Relaxed structures from a DFT study of Er on Zn's site in ZnO (P63mc)

They can include metastable forms and reference structures, such as a clean host or a free molecule. Learned potentials proposed many of the starting structures, and made any amorphous part.

A periodic cell (ErO36Zn35, charge +1), relaxed in r2SCAN:
72
Lattice="9.7064 0 0 4.8532 8.406 0 0 0 10.4233" pbc="T T T"
Zn 3.307 1.879 0.008
Zn 6.422 1.877 0.006
Zn 8.073 4.731 0.01
Zn 11.372 4.722 0.008
Zn 6.516 7.423 0.008
Zn 12.928 7.419 0.008
O 3.22 1.86 1.975
O 6.482 1.86 1.974
O 4.853 4.667 1.956
O 8.098 4.655 1.977
O 11.313 4.654 1.975
O 6.466 7.48 1.975
O 9.705 7.466 1.962
O 12.945 7.48 1.975
O 9.703 1.864 2.067
Zn 4.849 0.923 2.6
Zn 3.24 3.734 2.602
Zn 6.461 3.733 2.603
Zn 4.85 6.525 2.605
Zn 8.088 6.534 2.602
Zn 11.318 6.532 2.599
Zn 1.643 0.911 2.686
Zn 8.053 0.91 2.688
Zn 9.704 3.764 2.69
O 1.624 0.946 4.64
O 4.867 0.94 4.564
O 8.107 0.946 4.641
O 3.255 3.748 4.567
O 6.48 3.748 4.568
O 9.72 3.737 4.644
O 4.868 6.541 4.57
O 8.104 6.548 4.567
O 11.337 6.547 4.564
Zn 3.268 1.89 5.199
Zn 6.466 1.891 5.201
Zn 4.869 4.68 5.211
Zn 8.083 4.69 5.203
Zn 11.36 4.689 5.202
Zn 6.485 7.46 5.203
Zn 9.723 7.481 5.193
Zn 12.958 7.459 5.2
Zn 9.721 1.876 5.283
O 3.249 1.878 7.171
O 6.448 1.878 7.172
O 4.852 4.666 7.187
O 8.065 4.673 7.176
O 11.343 4.672 7.174
O 6.465 7.446 7.175
O 12.942 7.443 7.171
O 9.705 7.466 7.167
O 9.701 1.86 7.308
Zn 1.671 0.897 7.748
Zn 8.024 0.893 7.744
Zn 9.703 3.792 7.746
Zn 4.847 0.92 7.799
Zn 3.238 3.733 7.816
Zn 6.461 3.732 7.817
Zn 4.849 6.526 7.814
Zn 8.091 6.535 7.799
Zn 11.313 6.534 7.8
O 1.742 0.877 9.748
O 7.981 0.868 9.743
O 9.722 3.869 9.746
O 4.863 0.927 9.771
O 3.244 3.738 9.796
O 6.497 3.736 9.798
O 11.325 6.546 9.773
O 4.868 6.557 9.796
O 8.116 6.552 9.77
Er 9.712 1.867 10.374
Zn 4.872 4.679 10.409
Zn 9.724 7.48 10.415

A periodic cell (ErO70Zn69, charge +1), relaxed in r2SCAN:
140
Lattice="9.7064 5.604 -5.2116 3.2355 11.208 5.2116 11.3242 -2.802 5.2116" pbc="T T T"
O 8.094 4.676 -3.233
O 11.317 4.683 -3.227
O 9.71 7.473 -3.16
Zn 6.469 3.73 -2.602
Zn 9.708 3.736 -2.585
Zn 8.056 6.516 -2.546
Zn 11.363 6.52 -2.533
O 1.741 0.857 -0.657
O 19.282 3.658 -0.663
O 6.467 3.737 -0.629
O 9.701 3.745 -0.614
O 12.923 3.74 -0.622
O 16.125 3.723 -0.636
O 8.089 6.537 -0.596
O 11.335 6.543 -0.583
O 14.564 6.55 -0.618
O 9.718 9.346 -0.583
O 12.95 9.343 -0.613
O 11.339 12.136 -0.62
Zn 3.328 1.864 0.012
Zn 6.494 1.875 0.009
Zn 9.702 1.878 0.006
Zn 12.952 1.876 0.001
Zn 4.856 4.67 0.004
Zn 8.078 4.662 0.022
Zn 11.317 4.668 0.027
Zn 14.53 4.685 0.002
Zn 17.696 4.665 0.011
Zn 6.46 7.465 0.022
Zn 9.707 7.471 0.026
Zn 12.958 7.488 0.034
Zn 16.179 7.479 0.028
Zn 8.084 10.267 0.027
Zn 11.347 10.278 0.035
Zn 14.564 10.274 0.039
Zn 12.952 13.067 0.027
O 4.834 -0.926 1.98
O 3.225 1.87 1.98
O 6.462 1.874 1.988
O 9.679 1.883 1.986
O 12.964 1.884 1.979
O 16.184 1.87 1.979
O 1.616 4.656 1.979
O 4.846 4.664 1.979
O 8.072 4.668 1.992
O 11.319 4.668 1.998
O 14.566 4.677 1.977
O 17.805 4.668 1.979
O 6.462 7.458 1.991
O 9.703 7.469 1.997
O 12.948 7.482 2.007
O 16.189 7.477 2.003
O 19.422 7.455 1.985
O 8.085 10.269 1.998
O 11.336 10.273 2.007
O 14.561 10.274 2.014
O 17.789 10.265 2.002
O 9.716 13.077 1.977
O 12.953 13.08 2.002
O 16.169 13.071 2.003
Zn 11.322 1.01 2.548
Zn 4.853 0.936 2.616
Zn 8.07 0.938 2.618
Zn 14.57 0.939 2.608
Zn 3.242 3.737 2.626
Zn 6.458 3.738 2.628
Zn 16.172 3.735 2.61
Zn 9.691 3.752 2.618
Zn 12.948 3.754 2.607
Zn 4.852 6.522 2.628
Zn 8.084 6.534 2.615
Zn 11.327 6.542 2.611
Zn 14.566 6.54 2.613
Zn 17.797 6.534 2.627
Zn 6.478 9.317 2.619
Zn 9.711 9.338 2.612
Zn 16.173 9.342 2.648
Zn 19.409 9.334 2.615
Zn 8.108 12.137 2.608
Zn 11.329 12.145 2.613
Zn 14.56 12.135 2.649
Zn 17.794 12.138 2.613
Zn 16.173 14.939 2.615
Zn 21.037 6.578 2.68
Zn 12.949 9.344 2.654
O 8.098 0.925 4.603
O 14.547 0.924 4.592
O 11.322 1.078 4.554
O 6.468 3.735 4.604
O 16.178 3.73 4.583
O 9.691 3.78 4.593
O 12.955 3.779 4.582
O 4.854 6.531 4.604
O 8.092 6.539 4.592
O 11.329 6.547 4.588
O 14.57 6.543 4.587
O 17.801 6.527 4.597
O 3.235 9.346 4.603
O 6.503 9.302 4.593
O 9.719 9.337 4.588
O 16.169 9.345 4.637
O 19.41 9.319 4.589
O 12.963 9.352 4.641
O 8.133 12.129 4.583
O 11.334 12.148 4.588
O 14.56 12.13 4.638
O 17.789 12.137 4.589
O 20.996 12.101 4.575
Er 11.321 -0.94 5.142
Zn 9.659 1.949 5.23
Zn 12.988 1.948 5.222
Zn 8.068 4.69 5.236
Zn 11.325 4.686 5.213
Zn 14.579 4.686 5.22
Zn 6.479 7.442 5.237
Zn 9.708 7.471 5.209
Zn 12.95 7.464 5.206
Zn 16.184 7.462 5.218
Zn 4.901 10.19 5.229
Zn 21.031 10.238 5.213
Zn 8.105 10.263 5.214
Zn 11.322 10.284 5.206
Zn 17.81 10.276 5.212
Zn 22.598 12.988 5.223
Zn 19.403 13.068 5.212
Zn 14.568 10.277 5.299
O 11.324 4.646 7.191
O 14.563 4.657 7.199
O 12.939 7.437 7.189
O 16.177 7.44 7.197
O 9.702 7.466 7.19
O 11.293 10.286 7.189
O 17.821 10.283 7.19
O 14.559 10.273 7.337
Zn 12.87 9.296 7.75
Zn 12.948 3.73 7.826
Zn 11.307 6.513 7.808
Zn 14.556 6.517 7.83
Zn 9.679 9.333 7.808
Zn 16.243 9.299 7.76

A periodic cell (ErO36Zn35, charge +1), relaxed in HSE06:
72
Lattice="9.7064 0 0 4.8532 8.406 0 0 0 10.4233" pbc="T T T"
Zn 3.311 1.876 0.009
Zn 6.407 1.874 0.008
Zn 8.062 4.731 0.008
Zn 11.37 4.727 0.008
Zn 6.513 7.413 0.008
Zn 12.917 7.41 0.008
O 3.226 1.863 1.977
O 6.487 1.863 1.976
O 4.858 4.67 1.957
O 8.104 4.661 1.976
O 11.318 4.659 1.977
O 6.473 7.485 1.976
O 9.71 7.471 1.963
O 12.949 7.484 1.977
O 9.71 1.867 2.09
Zn 4.855 0.927 2.601
Zn 3.246 3.739 2.602
Zn 6.468 3.738 2.601
Zn 4.857 6.529 2.602
Zn 8.097 6.539 2.602
Zn 11.322 6.538 2.6
Zn 1.655 0.912 2.692
Zn 8.055 0.911 2.693
Zn 9.71 3.774 2.693
O 1.619 0.94 4.646
O 4.86 0.935 4.567
O 8.1 0.939 4.646
O 3.25 3.743 4.569
O 6.473 3.743 4.569
O 9.714 3.733 4.646
O 4.862 6.535 4.57
O 8.098 6.542 4.569
O 11.33 6.541 4.567
Zn 3.263 1.886 5.2
Zn 6.459 1.886 5.201
Zn 4.862 4.674 5.212
Zn 8.076 4.684 5.201
Zn 11.355 4.684 5.201
Zn 6.478 7.453 5.202
Zn 9.716 7.476 5.195
Zn 12.952 7.451 5.201
Zn 9.714 1.871 5.282
O 3.256 1.881 7.172
O 6.455 1.882 7.173
O 4.858 4.67 7.191
O 8.072 4.678 7.174
O 11.349 4.677 7.173
O 6.472 7.449 7.174
O 12.948 7.446 7.173
O 9.71 7.471 7.171
O 9.709 1.866 7.313
Zn 1.682 0.898 7.735
Zn 8.028 0.896 7.733
Zn 9.71 3.804 7.734
Zn 4.854 0.926 7.796
Zn 3.245 3.738 7.812
Zn 6.468 3.738 7.813
Zn 4.856 6.53 7.811
Zn 8.098 6.539 7.796
Zn 11.32 6.538 7.797
O 1.759 0.862 9.739
O 7.956 0.855 9.738
O 9.716 3.89 9.738
O 4.858 0.922 9.773
O 3.236 3.733 9.799
O 6.491 3.732 9.8
O 8.109 6.546 9.771
O 11.318 6.544 9.773
O 4.862 6.554 9.8
Er 9.705 1.868 10.36
Zn 4.864 4.674 10.409
Zn 9.715 7.474 10.414

A periodic cell (ErO36Zn35, net moment 1 μB), relaxed in HSE06:
72
Lattice="9.7064 0 0 4.8532 8.406 0 0 0 10.4233" pbc="T T T"
Zn 3.314 1.874 0.013
Zn 6.417 1.873 0.013
Zn 8.068 4.727 0.013
Zn 11.374 4.723 0.013
Zn 6.518 7.414 0.012
Zn 12.924 7.413 0.013
O 3.235 1.864 1.981
O 6.497 1.864 1.981
O 4.867 4.671 1.958
O 8.113 4.661 1.981
O 11.327 4.661 1.981
O 6.482 7.486 1.98
O 9.72 7.472 1.964
O 12.957 7.486 1.98
O 9.718 1.867 2.068
Zn 4.865 0.928 2.603
Zn 3.255 3.74 2.602
Zn 6.476 3.74 2.602
Zn 4.866 6.53 2.602
Zn 8.105 6.54 2.604
Zn 11.332 6.539 2.603
Zn 1.659 0.917 2.689
Zn 8.07 0.916 2.69
Zn 9.719 3.769 2.689
O 1.624 0.94 4.646
O 4.867 0.932 4.571
O 8.109 0.939 4.647
O 3.256 3.742 4.571
O 6.479 3.741 4.571
O 9.72 3.728 4.647
O 4.868 6.533 4.571
O 8.105 6.541 4.571
O 11.335 6.54 4.571
Zn 3.269 1.884 5.199
Zn 6.466 1.884 5.201
Zn 4.868 4.673 5.213
Zn 8.083 4.681 5.201
Zn 11.36 4.681 5.201
Zn 6.484 7.452 5.201
Zn 9.722 7.474 5.2
Zn 12.959 7.451 5.201
Zn 9.721 1.869 5.291
O 3.267 1.883 7.172
O 6.464 1.883 7.173
O 4.866 4.671 7.192
O 8.08 4.678 7.174
O 11.358 4.678 7.173
O 6.481 7.449 7.174
O 12.956 7.448 7.174
O 9.719 7.472 7.176
O 9.718 1.866 7.326
Zn 1.694 0.897 7.738
Zn 8.035 0.896 7.738
Zn 9.719 3.807 7.739
Zn 4.864 0.928 7.799
Zn 3.253 3.739 7.814
Zn 6.477 3.739 7.814
Zn 4.865 6.532 7.814
Zn 8.106 6.54 7.798
Zn 11.33 6.539 7.799
O 1.758 0.864 9.742
O 7.974 0.862 9.744
O 9.721 3.877 9.744
O 4.865 0.922 9.775
O 3.24 3.731 9.799
O 6.497 3.73 9.8
O 8.115 6.544 9.773
O 11.325 6.543 9.775
O 4.867 6.554 9.8
Er 9.719 1.863 10.357
Zn 4.869 4.673 10.41
Zn 9.721 7.473 10.416

A periodic cell (ErO36Zn35, charge +1), relaxed in DD-RSH-CAM:
72
Lattice="9.7064 0 0 4.8532 8.406 0 0 0 10.4233" pbc="T T T"
Zn 3.311 1.872 0.005
Zn 6.406 1.87 0.004
Zn 8.062 4.731 0.005
Zn 11.367 4.729 0.004
Zn 6.514 7.413 0.004
Zn 12.913 7.41 0.005
O 3.227 1.864 1.976
O 6.488 1.863 1.976
O 4.859 4.67 1.956
O 8.104 4.662 1.976
O 11.319 4.66 1.976
O 6.475 7.485 1.975
O 9.711 7.472 1.963
O 12.949 7.484 1.976
O 9.71 1.867 2.089
Zn 4.856 0.928 2.602
Zn 3.247 3.739 2.601
Zn 6.469 3.739 2.6
Zn 4.858 6.53 2.601
Zn 8.098 6.54 2.603
Zn 11.322 6.539 2.601
Zn 1.657 0.913 2.693
Zn 8.055 0.912 2.694
Zn 9.711 3.776 2.693
O 1.62 0.938 4.647
O 4.859 0.935 4.569
O 8.098 0.937 4.648
O 3.249 3.742 4.571
O 6.472 3.742 4.57
O 9.713 3.734 4.648
O 4.861 6.534 4.571
O 8.097 6.541 4.57
O 11.329 6.54 4.569
Zn 3.262 1.885 5.201
Zn 6.458 1.885 5.201
Zn 4.862 4.673 5.212
Zn 8.075 4.683 5.201
Zn 11.353 4.682 5.201
Zn 12.951 7.45 5.201
Zn 6.477 7.452 5.202
Zn 9.714 7.475 5.195
Zn 9.713 1.87 5.277
O 3.257 1.881 7.173
O 6.456 1.881 7.174
O 4.859 4.67 7.193
O 8.073 4.679 7.174
O 11.349 4.678 7.174
O 6.474 7.45 7.175
O 12.947 7.448 7.174
O 9.711 7.472 7.173
O 9.71 1.867 7.311
Zn 1.682 0.899 7.734
Zn 8.03 0.897 7.733
Zn 9.711 3.805 7.733
Zn 4.856 0.927 7.796
Zn 3.245 3.739 7.811
Zn 6.47 3.738 7.811
Zn 4.857 6.532 7.81
Zn 8.099 6.54 7.796
Zn 11.322 6.539 7.797
O 1.754 0.863 9.741
O 7.961 0.858 9.74
O 9.715 3.885 9.74
O 4.858 0.921 9.775
O 3.233 3.732 9.802
O 6.49 3.73 9.802
O 8.107 6.545 9.774
O 11.318 6.544 9.776
O 4.86 6.554 9.802
Er 9.706 1.868 10.358
Zn 4.862 4.672 10.407
Zn 9.713 7.473 10.411

A periodic cell (ErO36Zn35, net moment 1 μB), relaxed in DD-RSH-CAM:
72
Lattice="9.7064 0 0 4.8532 8.406 0 0 0 10.4233" pbc="T T T"
Zn 3.314 1.871 0.01
Zn 6.417 1.87 0.01
Zn 8.069 4.727 0.01
Zn 11.372 4.725 0.01
Zn 6.518 7.415 0.009
Zn 12.922 7.414 0.009
O 3.236 1.864 1.981
O 6.496 1.864 1.981
O 4.867 4.671 1.959
O 8.113 4.662 1.981
O 11.327 4.662 1.981
O 6.483 7.486 1.98
O 9.72 7.472 1.966
O 12.957 7.486 1.98
O 9.719 1.868 2.071
Zn 4.865 0.928 2.603
Zn 3.255 3.74 2.6
Zn 6.478 3.74 2.601
Zn 4.866 6.532 2.601
Zn 8.107 6.541 2.604
Zn 11.332 6.54 2.603
Zn 1.661 0.917 2.689
Zn 8.069 0.916 2.69
Zn 9.719 3.77 2.689
O 1.626 0.938 4.648
O 4.867 0.932 4.572
O 8.107 0.937 4.648
O 3.255 3.741 4.572
O 6.479 3.741 4.572
O 9.72 3.73 4.648
O 4.867 6.533 4.572
O 8.105 6.54 4.573
O 11.335 6.54 4.572
Zn 3.268 1.883 5.2
Zn 6.466 1.883 5.201
Zn 4.868 4.672 5.212
Zn 8.082 4.681 5.202
Zn 11.359 4.681 5.201
Zn 12.958 7.45 5.202
Zn 6.483 7.45 5.202
Zn 9.721 7.474 5.2
Zn 9.72 1.869 5.283
O 3.267 1.882 7.173
O 6.464 1.882 7.174
O 4.867 4.671 7.193
O 8.082 4.679 7.175
O 11.357 4.679 7.174
O 6.482 7.449 7.175
O 12.956 7.449 7.175
O 9.72 7.473 7.178
O 9.719 1.867 7.323
Zn 1.694 0.898 7.737
Zn 8.037 0.897 7.736
Zn 9.719 3.807 7.737
Zn 4.865 0.929 7.799
Zn 3.253 3.739 7.812
Zn 6.478 3.739 7.813
Zn 4.866 6.532 7.813
Zn 8.106 6.54 7.799
Zn 11.331 6.539 7.799
O 1.754 0.865 9.742
O 7.978 0.864 9.744
O 9.72 3.873 9.744
O 4.865 0.922 9.777
O 3.239 3.731 9.801
O 6.497 3.729 9.802
O 8.113 6.544 9.776
O 11.325 6.543 9.777
O 4.867 6.554 9.802
Er 9.72 1.863 10.359
Zn 4.868 4.672 10.41
Zn 9.72 7.473 10.414
